Orthorhombic MgGa2O4 from first principles

This crystal was derived from MgLu2O4 (Cmce; itself made from MgLa2O4 by substitution) by replacing Lu by In, then replacing In by Ga.

How was it computed?
We optimised the atoms and lattice with plane-wave HSE06 in VASP, keeping the symmetry. We then ran LAK (VASP) on the result. For comparison we relaxed it with r2SCAN (VASP) and the machine-learned potential MACE-MPA-0.

Computing times, on virtual CPUs of a shared Intel Xeon server
Method | k-points | One run
HSE06 (VASP) | 3×3×3 | 4 min on 16 CPUs
r2SCAN (VASP) | 5×5×5 | 3.3 min on 2 CPUs
LAK (VASP) | 5×5×5 | 7.1 min on 1 CPU
DD-RSH-CAM (VASP) | 3×3×3 | 3.5 min on 16 CPUs
HSE06+BSE (VASP) | 5×5×5 | 14 min on 16 CPUs
MACE-MPA-0 | n/a | under 1 s on 1 CPU
One run is the wall time to compute the 14-atom cell from scratch, at fixed geometry with those k-points, plus any analysis of its bands, orbitals and charges, which differs between methods. One run of DD-RSH-CAM (VASP) leaves out the run for its permittivity. Semilocal runs correct the energies, forces and stresses of HSE06 (VASP) for a coarse k-mesh, and a single run's time leaves them out. The time of a method with +BSE in its name includes its semilocal bands and screening, but not the run whose gap it borrows.

The HSE06 k-mesh is coarse, which can put its gap about 0.05 eV off.

What does the calculation predict?
Property | Method and value
Band gap (eV) | HSE06 gives 3.77, r2SCAN gives 2.52, LAK gives 2.83
Formation energy (eV/atom) | HSE06 gives −2.203, r2SCAN gives −2.330, MACE-MPA-0 gives −2.228
Volume per atom (Å³) | HSE06 gives 10.90, r2SCAN gives 10.88, MACE-MPA-0 gives 11.30
Bulk modulus (GPa) | MACE-MPA-0 gives 118
Harmonic-mean electron mass (m_e) | HSE06 gives 0.319, r2SCAN gives 0.309, LAK gives 0.318

In HSE06 the gap is nearly direct; the conduction edge is mainly Ga s and O s. The hybrid DD-RSH-CAM in the program VASP disagrees on the band gap, giving 5.47 eV. Excitons were added by the Bethe-Salpeter equation (HSE06+BSE, in VASP), on r2SCAN bands moved rigidly to the gap of HSE06. The equation's k-mesh and limited bands can put its refractive index 5% off, or 10% near the absorption edge. HSE06's gap is often 1 to 3 eV too narrow in a wide-gap crystal, and about 1 eV in a thin film, which puts the excitons too low by as much, and an index up to 15% too high. In HSE06+BSE, the mean refractive index at 589 nm is 1.92.

What has been measured?
A sample of this composition has been made, with a cell that fits Fd-3m (Zhang et al., 2022).

What is known of its stability?
At 0 K, MACE-MPA-0 finds no imaginary vibration in a supercell of 28 atoms.

Where are the atoms?
{"space_group": "Cmce (No. 64)", "abc_angstrom": [5.645, 10.744, 5.034], "angles": [90, 90, 90], "sites": [["O", "8e", 0.25, 0.415, 0.25], ["O", "8f", 0, 0.169, 0.2221], ["Mg", "4a", 0, 0, 0], ["Ga", "8f", 0, 0.3275, 0.0825]]}

Mg has 6 O at 2.10 to 2.13 Å; Ga has 4 O at 1.81 to 1.89 Å.